Relaxed structures: InBPAs

In InBPAs, every As atom was replaced by N or Sb. Each began in the structure of InBPAs, and the atoms and the lattice relaxed within its symmetry.

InBPAs (R3m), relaxed in PBE (ABINIT):
{"group": "R3m", "cell": {"a": 3.794, "c": 19.211}, "sites": [["As", "3a", 0, 0, 0.513], ["B", "3a", 0, 0, 0.8805], ["In", "3a", 0, 0, 0.375], ["P", "3a", 0, 0, 0.9815]]}

InBPAs (R3m), relaxed in r2SCAN (VASP):
{"group": "R3m", "cell": {"a": 3.769, "c": 19.036}, "sites": [["As", "3a", 0, 0, 0.4875], ["B", "3a", 0, 0, 0.1196], ["In", "3a", 0, 0, 0.625], ["P", "3a", 0, 0, 0.0179]]}

InBPAs (R3m), relaxed in PBE+D3(BJ) (SIESTA):
{"group": "R3m", "cell": {"a": 3.767, "c": 19.132}, "sites": [["As", "3a", 0, 0, 0.4872], ["B", "3a", 0, 0, 0.12], ["In", "3a", 0, 0, 0.6246], ["P", "3a", 0, 0, 0.0183]]}

InBPSb (R3m), relaxed in PBEsol (VASP):
{"group": "R3m", "cell": {"a": 3.904, "c": 19.589}, "sites": [["B", "3a", 0, 0, 0.8838], ["In", "3a", 0, 0, 0.3699], ["P", "3a", 0, 0, 0.9833], ["Sb", "3a", 0, 0, 0.513]]}

InBPSb (R3m), relaxed in PBE+D3(BJ) (SIESTA):
{"group": "R3m", "cell": {"a": 3.929, "c": 19.719}, "sites": [["B", "3a", 0, 0, 0.8837], ["In", "3a", 0, 0, 0.37], ["P", "3a", 0, 0, 0.9833], ["Sb", "3a", 0, 0, 0.513]]}

InBPSb (R3m), held on the lattice of InBPAs, relaxed in PBEsol (VASP):
{"group": "R3m", "cell": {"a": 3.74, "c": 19.01}, "sites": [["B", "3a", 0, 0, 0.1174], ["In", "3a", 0, 0, 0.6281], ["P", "3a", 0, 0, 0.0173], ["Sb", "3a", 0, 0, 0.4872]]}
